Crystal record: FeCo2Te4 (C2/m)

FeCo2Te4 was built from FeCo2Se4 (C2/m) by replacing Se by Te.

VASP relaxed the cell in PBE, with PBE PAW potentials (Fe, Co, Te), a 450 eV cutoff, Gaussian smearing of 0.1 eV. That geometry also served for SCAN (VASP). A copy was also relaxed with the machine-learned potential PET-OMat-S.

Computing times, on virtual CPUs of a shared server
Method | k-points | One run
PBE (VASP) | 11×7×11 | 3.5 min on 12 CPUs
SCAN (VASP) | 11×7×11 | 26 min on 16 CPUs
PET-OMat-S | n/a | under 1 s on 1 CPU
One run is the wall time to compute the 7-atom cell from scratch, at fixed geometry with those k-points, plus any analysis of its bands, orbitals and charges, which differs between methods.

The density of states is a broadened average over interpolated bands, and can be 20% or more from the value at the Fermi level itself. The spins were started parallel, and another order may lie lower.

Monoclinic, C2/m (No. 12), with a = 12.524 Å, b = 3.864 Å, c = 6.662 Å, β = 120.5°
Fe 2a (0, 0, 0)
Co 4i (0.2584, 0, 0.271)
Te 4i (0.1254, 0, 0.459), 4i (0.3684, 0, 0.029)

At 0 K, PET-OMat-S finds no imaginary vibration in a supercell of 56 atoms.

Formation energy (eV/atom): PBE gives −0.117, PET-OMat-S gives −0.117
Spin moment per atom (μB): PBE gives 0.20, SCAN gives 0.37
Volume per atom (Å³): PBE gives 19.84, PET-OMat-S gives 19.75
Bulk modulus (GPa): PET-OMat-S gives 48
Density of states at E_F (states/eV per atom): PBE gives 0.68, SCAN gives 0.39

It has no band gap in PBE, and the states at the Fermi level are mainly Fe d and Co d. In Quantum ESPRESSO, PBE gives a formation energy of −0.047 eV/atom.